Relaxed structures: HfZr3O8

In HfZr3O8, every O atom was replaced by S or Se. Each began in the structure of HfZr3O8, and the atoms and the lattice relaxed within its symmetry.

HfZr3S8 (Amm2), unstable to distortion according to a learned potential, relaxed in r2SCAN (VASP):
{"group": "Amm2", "cell": {"a": 4.407, "b": 8.77, "c": 12.838}, "sites": [["Hf", "2a", 0, 0, 0.0013], ["S", "2b", 0.5, 0, 0.0965], ["S", "2b", 0.5, 0, 0.3491], ["S", "2b", 0.5, 0, 0.599], ["S", "2b", 0.5, 0, 0.8489], ["S", "4d", 0, 0.2447, 0.1511], ["S", "4d", 0, 0.2477, 0.9021], ["Zr", "2a", 0, 0, 0.4995], ["Zr", "4e", 0.5, 0.2496, 0.7497]]}

HfZr3Se8 (Amm2), unstable to distortion according to a learned potential, relaxed in r2SCAN (VASP):
{"group": "Amm2", "cell": {"a": 4.637, "b": 9.219, "c": 13.485}, "sites": [["Hf", "2a", 0, 0, 0.0012], ["Se", "2b", 0.5, 0, 0.0974], ["Se", "2b", 0.5, 0, 0.3499], ["Se", "2b", 0.5, 0, 0.5998], ["Se", "2b", 0.5, 0, 0.8497], ["Se", "4d", 0, 0.2445, 0.1504], ["Se", "4d", 0, 0.2477, 0.9011], ["Zr", "2a", 0, 0, 0.4997], ["Zr", "4e", 0.5, 0.2498, 0.7497]]}
